Relaxed structures: Ni3Si

In Ni3Si, one Si atom in 8 was replaced by Mg, Cr or Pt. All runs used one cell of 32 atoms, in which the atoms and the lattice relaxed.

Mg substituting for Si in Ni3Si (Pm-3m), 1 in 8, relaxed in PBEsol (our DFT code):
{"group": "Pm-3m", "cell": {"a": 6.952}, "sites": [["Mg", "1a", 0, 0, 0], ["Ni", "12i", 0, 0.2561, 0.2561], ["Ni", "12j", 0.2518, 0.2518, 0.5], ["Si", "1b", 0.5, 0.5, 0.5], ["Si", "3c", 0, 0.5, 0.5], ["Si", "3d", 0, 0, 0.5]]}

Mg substituting for Si in Ni3Si (Pm-3m), 1 in 8, relaxed in r2SCAN (VASP):
{"group": "Pm-3m", "cell": {"a": 6.961}, "sites": [["Mg", "1a", 0, 0, 0], ["Ni", "12i", 0, 0.2562, 0.2562], ["Ni", "12j", 0.2518, 0.2518, 0.5], ["Si", "1b", 0.5, 0.5, 0.5], ["Si", "3c", 0, 0.5, 0.5], ["Si", "3d", 0, 0, 0.5]]}

Cr substituting for Si in Ni3Si (Pm-3m), 1 in 8, spin-polarized, relaxed in PBEsol (our DFT code):
{"group": "Pm-3m", "cell": {"a": 6.93}, "sites": [["Cr", "1a", 0, 0, 0], ["Ni", "12i", 0, 0.2501, 0.2501], ["Ni", "12j", 0.2504, 0.2504, 0.5], ["Si", "1b", 0.5, 0.5, 0.5], ["Si", "3c", 0, 0.5, 0.5], ["Si", "3d", 0, 0, 0.5]]}

Cr substituting for Si in Ni3Si (Pm-3m), 1 in 8, spin-polarized, relaxed in r2SCAN (VASP) (doubtful):
{"group": "Pm-3m", "cell": {"a": 6.947}, "sites": [["Cr", "1a", 0, 0, 0], ["Ni", "12i", 0, 0.2525, 0.2525], ["Ni", "12j", 0.251, 0.251, 0.5], ["Si", "1b", 0.5, 0.5, 0.5], ["Si", "3c", 0, 0.5, 0.5], ["Si", "3d", 0, 0, 0.5]]}

Pt substituting for Si in Ni3Si (Pm-3m), 1 in 8, relaxed in PBEsol (our DFT code):
{"group": "Pm-3m", "cell": {"a": 6.963}, "sites": [["Ni", "12i", 0, 0.2558, 0.2558], ["Ni", "12j", 0.2516, 0.2516, 0.5], ["Pt", "1a", 0, 0, 0], ["Si", "1b", 0.5, 0.5, 0.5], ["Si", "3c", 0, 0.5, 0.5], ["Si", "3d", 0, 0, 0.5]]}

Pt substituting for Si in Ni3Si (Pm-3m), 1 in 8, relaxed in r2SCAN (VASP):
{"group": "Pm-3m", "cell": {"a": 6.974}, "sites": [["Ni", "12i", 0, 0.2563, 0.2563], ["Ni", "12j", 0.2517, 0.2517, 0.5], ["Pt", "1a", 0, 0, 0], ["Si", "1b", 0.5, 0.5, 0.5], ["Si", "3c", 0, 0.5, 0.5], ["Si", "3d", 0, 0, 0.5]]}
